Relaxed structures: MoAg

In MoAg, every Mo atom was replaced by Nb or W. Each began in the structure of MoAg, and the atoms and the lattice relaxed within its symmetry.

MoAg (Pmma), unstable to distortion according to a learned potential, relaxed in r2SCAN (VASP):
{"group": "Pmma", "cell": {"a": 4.604, "b": 2.683, "c": 5.27}, "sites": [["Ag", "2f", 0.25, 0.5, 0.6357], ["Mo", "2e", 0.25, 0, 0.1257]]}

MoAg (Pmma), unstable to distortion according to a learned potential, relaxed in rev-vdW-DF2 (CP2K):
{"group": "Pmma", "cell": {"a": 4.635, "b": 2.686, "c": 5.276}, "sites": [["Ag", "2f", 0.25, 0.5, 0.6362], ["Mo", "2e", 0.25, 0, 0.1267]]}

NbAg (Pmma), unstable to distortion according to a learned potential, relaxed in r2SCAN (VASP):
{"group": "Pmma", "cell": {"a": 4.742, "b": 2.762, "c": 5.301}, "sites": [["Ag", "2f", 0.25, 0.5, 0.6457], ["Nb", "2e", 0.25, 0, 0.1473]]}

NbAg (Pmma), unstable to distortion according to a learned potential, relaxed in PBE (GPAW):
{"group": "Pmma", "cell": {"a": 4.77, "b": 2.776, "c": 5.311}, "sites": [["Ag", "2f", 0.25, 0.5, 0.6472], ["Nb", "2e", 0.25, 0, 0.1479]]}

NbAg (Pmma), unstable to distortion according to a learned potential, relaxed in rev-vdW-DF2 (CP2K):
{"group": "Pmma", "cell": {"a": 4.765, "b": 2.772, "c": 5.314}, "sites": [["Ag", "2f", 0.25, 0.5, 0.6455], ["Nb", "2e", 0.25, 0, 0.1466]]}

WAg (Pmma), unstable to distortion according to a learned potential, relaxed in r2SCAN (VASP):
{"group": "Pmma", "cell": {"a": 4.605, "b": 2.72, "c": 5.232}, "sites": [["Ag", "2f", 0.25, 0.5, 0.6358], ["W", "2e", 0.25, 0, 0.1301]]}

WAg (Pmma), unstable to distortion according to a learned potential, relaxed in PBE (GPAW):
{"group": "Pmma", "cell": {"a": 4.639, "b": 2.734, "c": 5.237}, "sites": [["Ag", "2f", 0.25, 0.5, 0.6376], ["W", "2e", 0.25, 0, 0.1313]]}

WAg (Pmma), unstable to distortion according to a learned potential, relaxed in rev-vdW-DF2 (CP2K):
{"group": "Pmma", "cell": {"a": 4.625, "b": 2.721, "c": 5.232}, "sites": [["Ag", "2f", 0.25, 0.5, 0.6369], ["W", "2e", 0.25, 0, 0.1306]]}

NbAg (Pmma), held on the lattice of MoAg, relaxed in r2SCAN (VASP):
{"group": "Pmma", "cell": {"a": 4.603, "b": 2.683, "c": 5.269}, "sites": [["Ag", "2f", 0.25, 0.5, 0.6444], ["Nb", "2e", 0.25, 0, 0.1475]]}

NbAg (Pmma), held on the lattice of MoAg, relaxed in PBE (GPAW):
{"group": "Pmma", "cell": {"a": 4.638, "b": 2.696, "c": 5.272}, "sites": [["Ag", "2f", 0.25, 0.5, 0.6455], ["Nb", "2e", 0.25, 0, 0.1479]]}

NbAg (Pmma), held on the lattice of MoAg, relaxed in rev-vdW-DF2 (CP2K):
{"group": "Pmma", "cell": {"a": 4.635, "b": 2.686, "c": 5.276}, "sites": [["Ag", "2f", 0.25, 0.5, 0.6437], ["Nb", "2e", 0.25, 0, 0.1465]]}
